Crystal record: MgScGa (P63/mmc)

The starting structure is a calculated one from the Open Quantum Materials Database.

How was it computed?
Structure relaxed by r2SCAN in our DFT code. Relaxed separately: PBEsol (our DFT code), the machine-learned potential PET-OMat-S and N12 (VASP).

Computing times, on virtual CPUs of a shared Intel Xeon server
Method | k-points | One run
r2SCAN (our DFT code) | 9×9×7 | 49 s on 1 CPU
r2SCAN (VASP) | 9×9×7 | not given
PBEsol (our DFT code) | 9×9×7 | 28 s on 1 CPU
N12 (VASP) | 9×9×7 | not given
r2SCAN+D3(BJ)-ATM (our DFT code) | 9×9×7 | 2.1 min on 1 CPU
HSE06 (our DFT code) | 7×7×6 | 54 s on 4 CPUs
PET-OMat-S | n/a | under 1 s on 1 CPU
One run is the wall time to compute the 6-atom cell from scratch, at fixed geometry with those k-points, plus any analysis of its bands, orbitals and charges, which differs between methods.

N12 is a nonseparable gradient functional of the Minnesota family, fitted to molecules and solids. The density of states is a broadened average over interpolated bands, and can be 20% or more from the value at the Fermi level itself.

Where are the atoms?
The crystal is hexagonal (P63/mmc). Its primitive cell in JSON:
{"lattice_angstrom": [[4.7551, 0.0, 0.0], [-2.3776, 4.1181, 0.0], [0.0, 0.0, 5.8775]], "species": ["Mg", "Mg", "Sc", "Sc", "Ga", "Ga"], "fractional": [[0.0, 0.0, 0.0], [0.0, 0.0, 0.5], [0.3333, 0.6667, 0.25], [0.6667, 0.3333, 0.75], [0.3333, 0.6667, 0.75], [0.6667, 0.3333, 0.25]]}

What does the calculation predict?
Property | r2SCAN | PBEsol | PET-OMat-S | N12
Formation energy (eV/atom) | −0.493 | −0.467 | −0.424 | n/a
Volume per atom (Å³) | 19.18 | 18.78 | 19.56 | 18.61
Bulk modulus (GPa) | n/a | n/a | 66 | n/a
Density of states at E_F (states/eV per atom) | 0.20 | 0.24 | n/a | 0.27
Highest phonon at Γ (cm⁻¹) | n/a | 340 | 322 | n/a

It has no band gap in r2SCAN, and the states at the Fermi level are mainly Sc d. It has none in HSE06 either.

What is known of its stability?
At 0 K, PBEsol finds no imaginary vibration at the zone centre.